Computed properties of Ti2Mo2N3 (C2/m)

Ti2Mo2N3 was derived from Ti2V2N3 (C2/m) by replacing V by Mo.

r2SCAN: meta-GGA DFT (our DFT code), gave the structure
PBEsol: plane-wave DFT (our DFT code), relaxed for itself

Computing times, on virtual CPUs of a shared AMD EPYC server
Method | k-points | One run
r2SCAN (our DFT code) | 12×12×7 | 88 s on 1 CPU
PBEsol (our DFT code) | 12×12×7 | 60 s on 1 CPU
rSCAN (VASP) | 12×12×7 | not given
HSE06 (our DFT code) | 10×10×6 | 1.7 min on 6 CPUs
HISS (our DFT code) | 10×10×6 | 87 s on 6 CPUs
One run is the wall time to compute the 7-atom cell from scratch, at fixed geometry with those k-points, plus any analysis of its bands, orbitals and charges, which differs between methods.

The resistivity is only the part that phonons cause in a perfect, ordered crystal, by the Boltzmann equation with harmonic phonons and no thermal expansion. In tests, half of 74 compounds measured 1.1 to 2 times r2SCAN's value, or 1.2 to 2.1 times PBEsol's, in part from their defects. A quarter measured more, carbides often several times as much, and a few about a third less than was computed. With a mean free path under about 3 nm a real metal's resistivity begins to saturate. That is left out, and may be why PBEsol puts titanium's and vanadium's about 25% high. The mean over directions is the inverse of the mean conductivity, and is near a polycrystal's value.

The crystal is monoclinic (C2/m). Its primitive cell in extended XYZ format, in Å:
7
Lattice="4.9374 -1.4692 0.0633 4.9374 1.4692 0.0633 -1.1918 0 5.1839" pbc="T T T"
N 0 0 0
N 1.532 0 4.018
N 7.151 0 1.293
Ti 3.65 0 0.707
Ti 5.033 0 4.604
Mo 0.878 0 2.017
Mo 7.805 0 3.293

Formation energy (eV/atom): r2SCAN gives −1.129, PBEsol gives −1.164
Volume per atom (Å³): r2SCAN gives 10.78, PBEsol gives 10.58
Resistivity from phonons at 300 K (mean over directions), in μΩ cm: PBEsol gives 81.1
Bulk modulus (GPa): PBEsol gives 232

It has no band gap in r2SCAN, and the states at the Fermi level are mainly Ti d and Mo d. It has none in HSE06 or HISS either.

At 0 K, r2SCAN finds an imaginary vibration in a supercell of 350 atoms, which may only come from too few k-points, though PBEsol finds no imaginary vibration in a supercell of 350 atoms.